Relaxed structures: Ga2Al2AsSb3

In Ga2Al2AsSb3, every Sb atom was replaced by P or Bi. Each began in the structure of Ga2Al2AsSb3, and the atoms and the lattice relaxed within its symmetry.

Ga2Al2AsSb3 (P3m1), relaxed in BLYP (VASP):
{"group": "P3m1", "cell": {"a": 4.396, "c": 14.482}, "sites": [["Al", "1a", 0, 0, 0.2473], ["Al", "1c", "2/3", "1/3", 0.503], ["As", "1a", 0, 0, 0.9366], ["Ga", "1a", 0, 0, 0.76], ["Ga", "1c", "2/3", "1/3", 0.9912], ["Sb", "1a", 0, 0, 0.4372], ["Sb", "1c", "2/3", "1/3", 0.1822], ["Sb", "1c", "2/3", "1/3", 0.6927]]}

Ga2Al2AsSb3 (P3m1), relaxed in optPBE-vdW (VASP):
{"group": "P3m1", "cell": {"a": 4.326, "c": 14.277}, "sites": [["Al", "1a", 0, 0, 0.247], ["Al", "1c", "2/3", "1/3", 0.5038], ["As", "1a", 0, 0, 0.9371], ["Ga", "1a", 0, 0, 0.7607], ["Ga", "1c", "2/3", "1/3", 0.9905], ["Sb", "1a", 0, 0, 0.4369], ["Sb", "1c", "2/3", "1/3", 0.1808], ["Sb", "1c", "2/3", "1/3", 0.6934]]}

Ga2Al2AsP3 (P3m1), relaxed in r2SCAN (our DFT code):
{"group": "P3m1", "cell": {"a": 3.892, "c": 12.811}, "sites": [["Al", "1a", 0, 0, 0.2514], ["Al", "1c", "2/3", "1/3", 0.4984], ["As", "1a", 0, 0, 0.9371], ["Ga", "1a", 0, 0, 0.7454], ["Ga", "1c", "2/3", "1/3", 0.0056], ["P", "1a", 0, 0, 0.4373], ["P", "1c", "2/3", "1/3", 0.1906], ["P", "1c", "2/3", "1/3", 0.6844]]}

Ga2Al2AsP3 (P3m1), relaxed in PBEsol (our DFT code):
{"group": "P3m1", "cell": {"a": 3.886, "c": 12.78}, "sites": [["Al", "1a", 0, 0, 0.2513], ["Al", "1c", "2/3", "1/3", 0.4984], ["As", "1a", 0, 0, 0.937], ["Ga", "1a", 0, 0, 0.7452], ["Ga", "1c", "2/3", "1/3", 0.0057], ["P", "1a", 0, 0, 0.4374], ["P", "1c", "2/3", "1/3", 0.1906], ["P", "1c", "2/3", "1/3", 0.6845]]}

Ga2Al2AsP3 (P3m1), relaxed in BLYP (VASP):
{"group": "P3m1", "cell": {"a": 3.981, "c": 13.106}, "sites": [["Al", "1a", 0, 0, 0.2525], ["Al", "1c", "2/3", "1/3", 0.4972], ["As", "1a", 0, 0, 0.9373], ["Ga", "1a", 0, 0, 0.744], ["Ga", "1c", "2/3", "1/3", 0.007], ["P", "1a", 0, 0, 0.4373], ["P", "1c", "2/3", "1/3", 0.1931], ["P", "1c", "2/3", "1/3", 0.6819]]}

Ga2Al2AsP3 (P3m1), relaxed in optPBE-vdW (VASP):
{"group": "P3m1", "cell": {"a": 3.934, "c": 12.96}, "sites": [["Al", "1a", 0, 0, 0.2521], ["Al", "1c", "2/3", "1/3", 0.4976], ["As", "1a", 0, 0, 0.937], ["Ga", "1a", 0, 0, 0.7444], ["Ga", "1c", "2/3", "1/3", 0.0068], ["P", "1a", 0, 0, 0.4373], ["P", "1c", "2/3", "1/3", 0.1923], ["P", "1c", "2/3", "1/3", 0.6827]]}

Ga2Al2AsP3 (P3m1), relaxed in r2SCAN+SOC (our DFT code):
{"group": "P3m1", "cell": {"a": 3.892, "c": 12.811}, "sites": [["Al", "1a", 0, 0, 0.2514], ["Al", "1c", "2/3", "1/3", 0.4984], ["As", "1a", 0, 0, 0.9371], ["Ga", "1a", 0, 0, 0.7454], ["Ga", "1c", "2/3", "1/3", 0.0056], ["P", "1a", 0, 0, 0.4373], ["P", "1c", "2/3", "1/3", 0.1906], ["P", "1c", "2/3", "1/3", 0.6844]]}

Ga2Al2AsBi3 (P3m1), relaxed in BLYP (VASP):
{"group": "P3m1", "cell": {"a": 4.536, "c": 14.939}, "sites": [["Al", "1a", 0, 0, 0.2454], ["Al", "1c", "2/3", "1/3", 0.5046], ["As", "1a", 0, 0, 0.9374], ["Bi", "1a", 0, 0, 0.4369], ["Bi", "1c", "2/3", "1/3", 0.1789], ["Bi", "1c", "2/3", "1/3", 0.6952], ["Ga", "1a", 0, 0, 0.7659], ["Ga", "1c", "2/3", "1/3", 0.9859]]}

Ga2Al2AsBi3 (P3m1), relaxed in optPBE-vdW (VASP):
{"group": "P3m1", "cell": {"a": 4.437, "c": 14.653}, "sites": [["Al", "1a", 0, 0, 0.2455], ["Al", "1c", "2/3", "1/3", 0.5049], ["As", "1a", 0, 0, 0.9381], ["Bi", "1a", 0, 0, 0.4364], ["Bi", "1c", "2/3", "1/3", 0.1781], ["Bi", "1c", "2/3", "1/3", 0.6953], ["Ga", "1a", 0, 0, 0.7659], ["Ga", "1c", "2/3", "1/3", 0.9861]]}

Ga2Al2AsBi3 (P3m1), relaxed in r2SCAN+SOC (our DFT code):
{"group": "P3m1", "cell": {"a": 4.372, "c": 14.421}, "sites": [["Al", "1a", 0, 0, 0.2449], ["Al", "1c", "2/3", "1/3", 0.5056], ["As", "1a", 0, 0, 0.9386], ["Bi", "1a", 0, 0, 0.4364], ["Bi", "1c", "2/3", "1/3", 0.1767], ["Bi", "1c", "2/3", "1/3", 0.6964], ["Ga", "1a", 0, 0, 0.7669], ["Ga", "1c", "2/3", "1/3", 0.9847]]}

Ga2Al2AsBi3 (P3m1), held on the lattice of Ga2Al2AsSb3, relaxed in BLYP (VASP):
{"group": "P3m1", "cell": {"a": 4.396, "c": 14.482}, "sites": [["Al", "1a", 0, 0, 0.2453], ["Al", "1c", "2/3", "1/3", 0.5048], ["As", "1a", 0, 0, 0.9387], ["Bi", "1a", 0, 0, 0.4362], ["Bi", "1c", "2/3", "1/3", 0.1779], ["Bi", "1c", "2/3", "1/3", 0.6952], ["Ga", "1a", 0, 0, 0.7663], ["Ga", "1c", "2/3", "1/3", 0.9858]]}

Ga2Al2AsBi3 (P3m1), held on the lattice of Ga2Al2AsSb3, relaxed in optPBE-vdW (VASP):
{"group": "P3m1", "cell": {"a": 4.325, "c": 14.276}, "sites": [["Al", "1a", 0, 0, 0.2455], ["Al", "1c", "2/3", "1/3", 0.5051], ["As", "1a", 0, 0, 0.9391], ["Bi", "1a", 0, 0, 0.436], ["Bi", "1c", "2/3", "1/3", 0.1773], ["Bi", "1c", "2/3", "1/3", 0.6952], ["Ga", "1a", 0, 0, 0.7662], ["Ga", "1c", "2/3", "1/3", 0.9858]]}

Ga2Al2AsBi3 (P3m1), held on the lattice of Ga2Al2AsSb3, relaxed in r2SCAN+SOC (our DFT code):
{"group": "P3m1", "cell": {"a": 4.261, "c": 14.07}, "sites": [["Al", "1a", 0, 0, 0.2451], ["Al", "1c", "2/3", "1/3", 0.5058], ["As", "1a", 0, 0, 0.9396], ["Bi", "1a", 0, 0, 0.4358], ["Bi", "1c", "2/3", "1/3", 0.1761], ["Bi", "1c", "2/3", "1/3", 0.6961], ["Ga", "1a", 0, 0, 0.7671], ["Ga", "1c", "2/3", "1/3", 0.9846]]}
